Relaxed structures: ZrO2

The crystal structure of ZrO2 was changed from fluorite to Pnma, anatase or rutile. The composition was held, and the atoms and the lattice relaxed within each structure's symmetry.

ZrO2 (Pnma), relaxed in PBE (ABINIT):
{"group": "Pnma", "cell": {"a": 5.603, "b": 3.376, "c": 6.553}, "sites": [["O", "4c", 0.0215, 0.25, 0.6588], ["O", "4c", 0.139, 0.25, 0.0769], ["Zr", "4c", 0.2488, 0.75, 0.8925]]}
